Crystal record: Na2ScBO4 (I-4)

This crystal was built from Ag2AlBO4 (I-4) by replacing Al by Sc, then replacing Ag by Na.

We optimised the atoms and lattice with plane-wave r2SCAN in our DFT code, keeping the symmetry. We then ran the hybrid HSE06 (our DFT code) on the result. For comparison we relaxed it with PBEsol (our DFT code).

Computing times, on virtual CPUs of a shared AMD EPYC server
Method | k-points | One run
r2SCAN (our DFT code) | 10×10×10 | 1.9 min on 1 CPU
r2SCAN (VASP) | 10×10×10 | not given
PBEsol (our DFT code) | 10×10×10 | 50 s on 1 CPU
r2SCAN (our DFT code, second run) | 10×10×10 | 61 s on 1 CPU
HSE06 (our DFT code) | 6×6×6 | 45 s on 2 CPUs
RPA@r2SCAN (VASP) | n/a | not given
HSE06+BSE (VASP) | 6×6×6 | not given
One run is the wall time to compute the 8-atom cell from scratch, at fixed geometry with those k-points, plus any analysis of its bands, orbitals and charges, which differs between methods. The time of a method with +BSE in its name includes its semilocal bands and screening, but not the run whose gap it borrows. The RPA's time for a cell covers about twenty starts of its program, on the primitive cell and several k-meshes, which count as one run.

Property | Method and value
Band gap (eV) | r2SCAN gives 4.67, HSE06 gives 5.67, PBEsol gives 3.96
Formation energy (eV/atom) | r2SCAN gives −2.604, PBEsol gives −2.462
Volume per atom (Å³) | r2SCAN gives 11.71, PBEsol gives 11.76
Bulk modulus (GPa) | PBEsol gives 82
Harmonic-mean electron mass (m_e) | r2SCAN gives 0.547, PBEsol gives 0.535
Harmonic-mean hole mass (m_e) | r2SCAN gives 4.84, PBEsol gives 4.75

In r2SCAN the gap is indirect; the valence edge is mainly O p; the conduction edge is mainly Na s and O s. Excitons were added by the Bethe-Salpeter equation (HSE06+BSE, in VASP), on r2SCAN bands moved rigidly to the gap of HSE06. In tests, such excitons' binding energies lay 10 to 90% above those of published calculations. The ions are held still. In a polar crystal their screening weakens the real binding, at times severalfold if it is well under 1 eV. The equation's k-mesh and limited bands can put its refractive index 5% off, or 10% near the absorption edge. HSE06's gap is often 1 to 3 eV too narrow in a wide-gap crystal, and about 1 eV in a thin film, which puts the excitons too low by as much, and an index up to 15% too high. In HSE06+BSE, the lowest direct exciton's binding energy is 0.99 eV, the lowest bright exciton's energy is 5.04 eV and the mean refractive index at 589 nm is 1.83. The binding energy counts from the smallest direct gap, and that exciton is dark or weak.

At 0 K, PBEsol finds no imaginary vibration at the zone centre, though the machine-learned potential SevenNet-0 finds a vibration that is very soft or unstable. The RPA's numerical error is about 5 meV per atom in a crystal with a clear gap and 15 in one without, or at times three times that, so it doesn't resolve smaller differences. In RPA@r2SCAN (VASP), at the r2SCAN geometry, this crystal's formation energy from the elements is −2.631 eV/atom.

The crystal is tetragonal (I-4). Its primitive cell in POSCAR format:
Na2ScBO4
1.0
-2.5056 3.7314 -2.5056
2.5056 3.7314 2.5056
2.5056 -3.7314 -2.5056
B O Sc Na
1 4 1 2
Direct
0.75 0.25 0.5
0.4912 0.9389 0.152
0.0611 0.2131 0.5523
0.7869 0.3392 0.848
0.6608 0.5088 0.4477
0.5 0.5 0
0 0 0
0.25 0.75 0.5

Na has 4 O at 2.28 to 2.46 Å; Sc has 4 O at 1.97 Å; B has 4 O at 1.50 Å.